Relaxed structures from a DFT study of As on O's site in BaTiO3 (R3m)

They can include metastable forms and reference structures, such as a clean host or a free molecule. Learned potentials proposed many of the starting structures, and made any amorphous part.

A periodic cell (1 As, 12 Ba, 35 O and 12 Ti atoms, net moment 1 μB), relaxed in DD-RSH-CAM:
60
Lattice="-5.6797 6.5584 -4.6628 2.8399 8.198 4.6628 5.6797 6.5584 -4.6628" pbc="T T T"
O 0.131 14.581 -6.969
O -2.839 9.802 -6.918
O 2.831 9.777 -6.864
O 1.438 12.241 -6.916
O -1.362 12.296 -6.895
Ti -0.053 13.16 -5.939
Ba -2.787 11.5 -4.702
Ba 2.778 11.509 -4.732
O -2.855 6.51 -4.558
Ba -0.018 6.643 -4.634
O -4.107 8.968 -4.629
O 4.41 9.015 -4.65
O 2.857 6.507 -4.55
O -1.331 9.048 -4.545
O 1.447 9.051 -4.514
O 0.014 11.423 -4.541
O 1.457 13.948 -4.549
O 4.204 13.917 -4.48
Ba 0.104 16.319 -4.507
O 2.839 16.333 -4.542
Ti 5.824 9.811 -3.808
Ti -0.018 9.873 -3.57
Ti 2.806 14.724 -3.562
Ba -0.126 13.161 -2.371
O 1.397 5.769 -2.263
Ba 2.75 8.067 -2.334
Ba -2.808 8.191 -2.322
O -4.152 10.63 -2.299
Ba 5.729 13.235 -2.346
Ba 2.814 18.032 -2.337
O -1.38 5.785 -2.196
O 0.01 8.154 -2.184
As 4.282 10.61 -2.189
O -1.438 10.665 -2.23
O 1.346 10.776 -2.163
O -2.845 13.041 -2.217
O -1.375 15.59 -2.241
O 1.395 15.628 -2.21
O 4.307 15.608 -2.188
O 2.654 13.232 -2.15
Ti 0.008 6.512 -1.271
Ti -2.887 11.447 -1.297
Ti -0.027 16.404 -1.266
Ti 5.657 16.421 -1.247
Ti 2.487 11.727 -1.126
O 0.151 4.849 -0.059
O 4.254 7.414 0.034
Ba -0.077 9.818 0.015
Ba 8.475 14.72 -0.018
O 1.457 7.379 0.113
O -1.399 12.319 0.119
O 7.034 12.275 0.061
O 4.235 12.377 0.129
O 2.706 9.794 0.212
O 1.351 12.339 0.203
Ti 5.634 13.083 1.031
Ti 2.773 8.255 1.062
Ti -0.146 13.18 1.115
Ba 2.816 11.48 2.278
O 1.391 9.005 2.44

A periodic cell (1 As, 12 Ba, 35 O and 12 Ti atoms, charge -1), relaxed in DD-RSH-CAM:
60
Lattice="-5.6797 6.5584 -4.6628 2.8399 8.198 4.6628 5.6797 6.5584 -4.6628" pbc="T T T"
Ba -0.007 9.826 -6.983
O 0.121 14.588 -6.98
O -2.821 9.808 -6.905
O 2.833 9.774 -6.873
O -1.36 12.302 -6.889
O 1.425 12.251 -6.923
Ti -0.047 13.16 -5.942
O 4.411 8.953 -4.722
Ba -2.804 11.489 -4.68
Ba 2.777 11.499 -4.739
O -2.841 6.503 -4.559
O 2.876 6.528 -4.557
Ba -0.009 6.63 -4.642
O -4.118 8.96 -4.629
O 1.454 13.958 -4.554
O -1.344 9.045 -4.54
O 1.436 9.062 -4.509
O 0.003 11.431 -4.549
O 4.206 13.915 -4.477
Ba 0.093 16.348 -4.532
O 2.843 16.342 -4.536
Ti 5.762 9.792 -3.772
Ti -0.013 9.887 -3.555
Ti 2.813 14.715 -3.547
Ba -0.106 13.164 -2.362
Ba 2.754 8.1 -2.35
Ba -2.805 8.186 -2.323
O -4.082 10.62 -2.303
Ba 5.732 13.221 -2.337
O -1.378 5.771 -2.204
O 1.409 5.776 -2.231
O 0.004 8.141 -2.181
As 4.302 10.634 -2.206
O -1.428 10.661 -2.232
O 1.265 10.761 -2.166
O -2.831 13.053 -2.22
O 2.659 13.212 -2.168
O -1.367 15.601 -2.248
O 1.409 15.629 -2.208
O 4.314 15.6 -2.185
Ti 0.015 6.497 -1.263
Ti -2.868 11.439 -1.293
Ti 2.514 11.653 -1.169
Ti -0.02 16.416 -1.245
Ti 5.701 16.415 -1.244
O 0.129 4.839 -0.05
O 4.249 7.42 0.035
Ba -0.08 9.81 0.018
O 1.461 7.375 0.112
O -1.385 12.315 0.124
O 7.045 12.287 0.065
O 2.71 9.796 0.188
O 1.357 12.328 0.197
O 4.241 12.434 0.204
Ti 2.779 8.252 1.059
Ti 5.648 13.103 1.051
Ti -0.115 13.163 1.11
Ba 2.827 11.48 2.29
O 1.397 9 2.407
Ba 2.823 8.161 4.633

A periodic cell (12 Ba, 36 O and 12 Ti atoms), relaxed in DD-RSH-CAM:
60
Lattice="-5.6797 6.5584 -4.6628 2.8399 8.198 4.6628 5.6797 6.5584 -4.6628" pbc="T T T"
O -2.863 9.782 -6.894
O 2.818 9.78 -6.888
Ba 0.066 9.872 -6.938
O 1.359 12.323 -6.891
Ti -2.688 8.271 -5.834
Ti 2.989 8.272 -5.826
Ti 0.153 13.104 -5.749
O -2.864 6.503 -4.56
O 2.816 6.505 -4.559
Ba -5.618 6.592 -4.603
Ba 0.062 6.586 -4.609
O -1.484 8.991 -4.637
O 1.357 9.038 -4.557
O 4.194 8.993 -4.626
Ba -2.764 11.486 -4.605
O -0.024 11.5 -4.614
Ba 2.906 11.487 -4.607
O 1.36 13.914 -4.632
O 4.195 13.965 -4.557
O 2.819 16.345 -4.554
Ba 0.062 16.419 -4.626
Ti -2.692 4.998 -3.492
Ti 2.987 4.993 -3.494
Ti 2.989 14.843 -3.484
Ti 0.155 9.812 -3.415
Ti 5.826 9.824 -3.426
Ba 0.06 3.309 -2.278
O -1.483 5.715 -2.3
O 4.192 5.711 -2.304
Ba -2.769 8.214 -2.279
O -0.024 8.219 -2.281
Ba 2.912 8.211 -2.269
O 5.657 8.218 -2.273
O 1.352 10.633 -2.3
O 7.033 10.633 -2.301
Ba 0.063 13.135 -2.292
Ba 5.742 13.137 -2.292
O 4.205 15.546 -2.288
O 1.351 5.765 -2.221
O -1.482 10.685 -2.227
O 4.189 10.686 -2.221
O -2.864 13.069 -2.222
O 2.815 13.066 -2.223
O 1.364 15.587 -2.23
Ti -2.691 11.562 -1.153
Ti 2.986 11.566 -1.15
Ti 0.148 6.537 -1.083
O 1.354 7.348 0.031
Ba 0.067 9.862 0.041
O -1.481 12.268 0.042
O 4.2 12.265 0.045
O 1.349 2.486 0.104
O -0.026 4.936 0.054
O 4.197 7.405 0.106
O 2.818 9.782 0.116
O 1.36 12.31 0.108
O 7.041 12.311 0.102
Ti 2.989 8.28 1.182
O 1.363 9.027 2.438
O 4.204 8.985 2.377

A periodic cell (1 As, 12 Ba, 35 O and 12 Ti atoms, charge +3), relaxed in HSE06:
60
Lattice="-5.6797 6.5584 -4.6628 2.8399 8.198 4.6628 5.6797 6.5584 -4.6628" pbc="T T T"
O 1.326 12.329 -7.036
O -2.807 9.708 -6.866
O -1.407 12.289 -6.896
O 1.408 17.204 -6.876
Ti -0.055 13.174 -5.938
Ba 2.686 11.447 -5.096
Ba -2.797 11.408 -4.695
O -2.853 6.482 -4.6
O -1.363 8.934 -4.593
O -4.252 8.966 -4.563
O 1.41 8.974 -4.583
O 0.023 11.352 -4.556
O -1.393 13.884 -4.575
O 1.478 13.902 -4.637
O 4.264 13.928 -4.611
O 2.864 16.329 -4.614
Ba 0.076 16.355 -4.604
O 2.813 6.454 -4.539
O 4.33 9.042 -4.499
Ti -0.03 9.704 -3.689
Ti 5.807 9.78 -3.654
Ti 2.885 14.676 -3.672
As 3.56 11.28 -2.487
Ba -2.804 8.152 -2.37
Ba 0.09 13.007 -2.368
Ba 2.807 17.964 -2.379
O -1.342 5.763 -2.263
Ba 2.794 8.083 -2.339
O -2.802 13.047 -2.261
O 3.024 13.001 -2.349
Ba 5.846 13.193 -2.318
O 1.426 15.478 -2.275
O 4.303 15.534 -2.263
O 5.642 17.926 -2.29
O 1.422 5.751 -2.185
O 0.054 8.183 -2.236
O 5.616 8.201 -2.192
O -1.434 10.631 -2.235
O -1.351 15.489 -2.225
Ba -0.008 3.24 -2.079
O 1.883 10.697 -2.137
Ti 0.006 6.514 -1.288
Ti -2.798 11.356 -1.274
Ti 0.035 16.28 -1.326
Ti 5.638 16.354 -1.298
Ti 2.757 11.382 -0.366
Ba -0.033 9.737 0.02
O -1.451 12.276 0.044
Ba 2.859 14.714 -0.013
Ba 8.483 14.735 -0.024
O 0.082 4.853 0.104
O 1.526 7.395 0.145
O 1.276 12.311 0.143
O 7.019 12.285 0.111
O 2.897 9.753 0.293
O 4.209 12.274 0.313
Ti -0.183 13.149 1.014
Ti 5.754 13.125 1.135
Ti 2.915 7.982 1.172
O 1.386 8.995 2.495

A periodic cell (1 As, 12 Ba, 35 O and 12 Ti atoms, charge +3), relaxed in DD-RSH-CAM:
60
Lattice="-5.6797 6.5584 -4.6628 2.8399 8.198 4.6628 5.6797 6.5584 -4.6628" pbc="T T T"
O 1.327 12.322 -7.047
O -2.815 9.697 -6.862
O -1.409 12.297 -6.9
O -0.056 14.748 -6.858
O 1.421 17.202 -6.877
Ti -0.047 13.174 -5.95
Ba 2.682 11.441 -5.107
Ba -2.793 11.411 -4.703
O 1.479 13.9 -4.654
O -1.369 8.92 -4.6
O -4.247 8.962 -4.565
O 1.403 8.967 -4.582
O -1.384 13.878 -4.58
O 4.27 13.937 -4.619
O 2.866 16.324 -4.616
Ba 0.093 16.353 -4.606
O 2.802 6.448 -4.539
O 4.345 9.055 -4.482
O 0.023 11.324 -4.545
Ti -0.043 9.688 -3.699
Ti 5.823 9.779 -3.651
Ti 2.884 14.681 -3.685
As 3.539 11.337 -2.47
Ba -2.807 8.144 -2.367
Ba 2.795 8.097 -2.356
Ba 0.104 13 -2.384
O 3.014 13.043 -2.384
Ba 2.797 17.968 -2.387
O -1.33 5.771 -2.251
O -2.794 13.041 -2.264
Ba 5.862 13.201 -2.336
O 1.416 15.483 -2.283
O 4.298 15.537 -2.271
O 5.63 17.916 -2.284
O 1.419 5.761 -2.173
O 0.054 8.181 -2.24
O -1.443 10.622 -2.24
O -1.35 15.478 -2.222
Ba -0.018 3.24 -2.062
O 1.9 10.726 -2.082
Ti 0.003 6.529 -1.284
Ti -2.789 11.365 -1.287
Ti 0.033 16.276 -1.328
Ti 5.621 16.351 -1.3
Ti 2.751 11.367 -0.326
Ba -0.037 9.73 0.019
O -1.447 12.274 0.036
Ba 2.855 14.708 -0.02
Ba 8.471 14.738 -0.025
O 0.092 4.839 0.11
O 1.546 7.401 0.148
O 7.001 12.294 0.116
O -0.017 14.666 0.058
O 1.281 12.307 0.168
O 2.912 9.74 0.307
O 4.197 12.276 0.334
Ti -0.186 13.142 1.004
Ti 5.738 13.131 1.136
Ti 2.938 7.98 1.161
O 1.37 9 2.51

A periodic cell (1 As, 12 Ba, 35 O and 12 Ti atoms, charge +5), relaxed in r2SCAN:
60
Lattice="-5.6797 6.5584 -4.6628 2.8399 8.198 4.6628 5.6797 6.5584 -4.6628" pbc="T T T"
O 1.336 12.329 -7.082
O -2.826 9.772 -6.908
O 2.804 9.788 -6.945
O -1.428 12.299 -6.896
O 0.028 14.749 -6.903
Ti -0.139 13.114 -5.833
Ba 2.567 11.595 -5.05
Ba 5.636 6.547 -4.654
O 1.337 9.025 -4.651
O -2.834 6.519 -4.626
Ba 0.007 6.55 -4.649
O -4.272 8.993 -4.648
O -1.41 9.014 -4.593
Ba -2.842 11.477 -4.645
O -0.044 11.479 -4.621
O -1.426 13.957 -4.615
O 1.448 13.966 -4.603
Ba 0.045 16.395 -4.603
O 2.865 16.388 -4.622
O 2.79 6.535 -4.495
O 4.084 9.45 -4.033
Ti -0.059 9.759 -3.67
Ti 2.868 14.797 -3.677
Ti -2.979 5.027 -3.571
Ti 6.029 9.654 -3.385
As 3.953 10.918 -2.798
O 2.095 10.578 -2.385
O 3.277 12.655 -2.427
Ba 0.079 13.087 -2.37
Ba 2.796 18.022 -2.38
O -1.413 5.756 -2.29
Ba -2.764 8.17 -2.342
O 0.015 8.188 -2.28
O -4.17 10.619 -2.264
O -2.761 13.099 -2.27
O -1.37 15.542 -2.27
O 1.456 15.51 -2.274
O 4.268 15.541 -2.285
Ba 2.736 8.029 -2.242
O -1.33 10.683 -2.241
Ba 5.847 13.262 -2.216
Ba -0.062 3.299 -2.135
O 1.311 5.691 -2.075
Ti 0.029 16.331 -1.328
Ti 5.529 16.405 -1.277
Ti -0.082 6.617 -1.242
Ti -2.672 11.478 -1.232
Ti 2.761 11.5 -0.693
O -1.439 7.446 -0.006
Ba 0.013 9.813 0.042
O -1.425 12.3 0.025
O 1.354 12.31 0.032
O 7.034 12.33 0.096
O 1.46 7.436 0.172
O 2.85 9.868 0.179
O 4.21 12.297 0.175
O -0.374 4.924 0.552
Ti 5.718 13.107 1.135
Ti 2.868 8.136 1.179
O 1.401 9.11 2.557

A periodic cell (1 As, 12 Ba, 35 O and 12 Ti atoms, charge +3), relaxed in r2SCAN:
60
Lattice="-5.6797 6.5584 -4.6628 2.8399 8.198 4.6628 5.6797 6.5584 -4.6628" pbc="T T T"
O 1.331 12.33 -7.049
O -2.805 9.731 -6.882
O -1.413 12.273 -6.905
O 1.392 17.201 -6.896
Ti -0.056 13.174 -5.875
Ba 2.699 11.466 -5.08
Ba -2.805 11.418 -4.664
O -2.851 6.513 -4.612
O 2.83 6.47 -4.555
O -4.245 8.968 -4.583
O -1.366 8.952 -4.596
O 1.419 8.984 -4.599
O 0.02 11.39 -4.583
O -1.401 13.89 -4.588
O 1.457 13.902 -4.641
O 4.261 13.915 -4.617
Ba 0.064 16.348 -4.593
O 2.865 16.331 -4.62
O 1.376 18.829 -4.572
O 4.304 9.016 -4.54
Ti -0.022 9.725 -3.649
Ti 5.799 9.762 -3.633
Ti 2.891 14.685 -3.622
Ti 2.927 4.919 -3.496
As 3.566 11.194 -2.486
Ba -2.809 8.165 -2.351
Ba 0.086 13.006 -2.352
Ba 2.82 17.968 -2.354
O -1.358 5.756 -2.291
Ba 2.794 8.07 -2.315
O 0.046 8.184 -2.255
O 3.033 12.941 -2.346
O -2.795 13.055 -2.263
Ba 5.831 13.185 -2.295
O 1.447 15.469 -2.279
O 4.296 15.522 -2.274
O 5.657 17.927 -2.306
O 1.423 5.729 -2.205
O 5.61 8.223 -2.217
O -1.412 10.633 -2.244
O 1.847 10.661 -2.174
O -1.358 15.495 -2.238
Ba -0.006 3.247 -2.097
Ti 0.038 16.286 -1.301
Ti 5.663 16.357 -1.255
Ti 0.003 6.506 -1.249
Ti -2.801 11.366 -1.226
Ti 2.757 11.408 -0.391
Ba -0.018 9.748 0.023
O -1.454 12.274 0.041
Ba 2.87 14.719 0.005
Ba 8.484 14.734 0
O 0.049 4.867 0.095
O 1.495 7.374 0.121
O 1.272 12.334 0.113
O 2.885 9.757 0.265
O 4.235 12.271 0.273
Ti -0.16 13.159 1.045
Ti 2.872 8.012 1.205
O 1.416 8.98 2.457

A periodic cell (1 As, 12 Ba, 35 O and 12 Ti atoms, charge +2, atomic moments summing to 0.6 μB), relaxed in r2SCAN:
60
Lattice="-5.6797 6.5584 -4.6628 2.8399 8.198 4.6628 5.6797 6.5584 -4.6628" pbc="T T T"
O -2.802 9.816 -6.954
Ba -0.022 9.846 -6.994
O 1.429 12.265 -6.972
O 0.102 14.604 -7.006
O 2.875 9.842 -6.895
O -1.407 12.287 -6.913
Ti 2.741 8.333 -5.807
Ti -0.139 13.072 -5.817
Ba 2.694 11.564 -4.76
O 4.378 8.854 -4.663
O -4.102 9.014 -4.709
O -1.375 13.955 -4.692
Ba 2.817 21.162 -4.707
O -2.823 6.555 -4.594
Ba -0.008 6.616 -4.63
O -1.327 9.056 -4.59
O 1.502 9.06 -4.598
O -0.018 11.494 -4.616
O 1.473 13.981 -4.589
O 4.28 13.982 -4.575
Ba 0.06 16.337 -4.569
O 2.884 16.453 -4.628
O 2.844 6.53 -4.536
Ti 5.822 9.359 -3.642
Ti -2.965 5.009 -3.511
Ti -0.097 9.924 -3.503
Ti 2.817 14.663 -3.464
As 4.486 10.851 -2.473
Ba -0.017 3.308 -2.327
Ba 2.778 8.142 -2.295
Ba -2.797 8.168 -2.284
O 0.022 8.22 -2.265
O -4.127 10.582 -2.26
O -1.37 10.671 -2.302
O 1.43 10.759 -2.255
Ba -0.055 13.15 -2.319
O -1.349 15.596 -2.314
O 1.453 15.625 -2.287
O 1.364 5.729 -2.16
O -1.376 5.782 -2.184
O 2.788 13.249 -2.241
Ba 5.779 13.408 -2.249
O 4.321 15.649 -2.237
Ti 0.024 16.392 -1.287
Ti -0.033 6.705 -1.235
Ti -2.915 11.356 -1.135
Ti 2.58 11.577 -1.012
O 2.925 9.951 -0.084
Ba 2.783 4.929 0.046
O 7.081 12.295 0.011
O 1.443 7.407 0.052
Ba -0.033 9.872 0.064
O -1.37 12.327 0.06
O 1.386 12.355 0.115
O 4.246 12.368 0.106
O -0.323 4.764 0.624
Ti 5.629 13.104 1.103
Ti 2.787 8.175 1.204
O 2.867 6.62 2.293
O 1.526 9.064 2.285

A periodic cell (1 As, 12 Ba, 35 O and 12 Ti atoms, charge +4, atomic moments summing to 0.8 μB), relaxed in r2SCAN:
60
Lattice="-5.6797 6.5584 -4.6628 2.8399 8.198 4.6628 5.6797 6.5584 -4.6628" pbc="T T T"
Ba -0.041 13.067 -9.29
O 2.795 9.926 -6.982
Ba -0.013 9.814 -6.923
O -1.369 12.4 -6.906
O 1.403 12.373 -6.942
Ti -0.094 13.002 -5.668
O 4.267 9.053 -4.792
O 2.852 6.654 -4.692
O -4.128 8.99 -4.657
Ba 0.037 6.534 -4.644
O -2.835 6.554 -4.571
O -1.399 9.033 -4.565
O 1.368 9.064 -4.586
Ba -2.828 11.482 -4.641
O -0.029 11.507 -4.604
Ba 2.788 11.467 -4.627
O 1.442 13.944 -4.583
O -1.394 13.959 -4.591
O 4.238 13.954 -4.599
O 2.809 16.449 -4.632
Ba 0.16 16.253 -4.143
Ti -0.032 9.733 -3.519
Ti 2.903 14.601 -3.467
Ti -2.907 4.951 -3.295
O 2.861 3.396 -2.302
O -1.448 5.775 -2.293
O 1.355 5.799 -2.304
Ba 2.729 8.11 -2.339
O -0.051 8.231 -2.277
O 5.399 8.631 -2.296
O -1.551 10.704 -2.265
O 1.483 10.685 -2.264
O 6.684 10.748 -2.275
Ba -0.052 13.058 -2.261
O 2.919 13.064 -2.31
Ba 5.733 13.284 -2.333
O 4.266 15.616 -2.31
Ba -2.891 8.246 -2.232
O -1.369 15.578 -2.18
O 1.471 15.531 -2.15
As 4.972 10.336 -1.961
Ti 0.004 6.563 -1.264
Ti 5.658 16.31 -1.213
Ti -2.739 11.472 -0.99
Ti 2.611 11.519 -1.027
Ti 0.053 16.187 -1.043
O -0.008 4.94 -0.086
O 1.451 7.408 0.024
Ba -0.033 9.818 0.03
O 2.922 9.889 -0.043
O -1.461 12.322 0.042
O 1.394 12.31 0.045
O 4.309 12.318 0.008
O 7.086 12.338 0.049
Ti 0.073 3.237 0.557
Ti 5.693 12.988 1.14
Ti 2.808 8.107 1.17
Ba 2.869 11.441 2.18
O 2.805 6.626 2.334
O 1.404 9.081 2.316
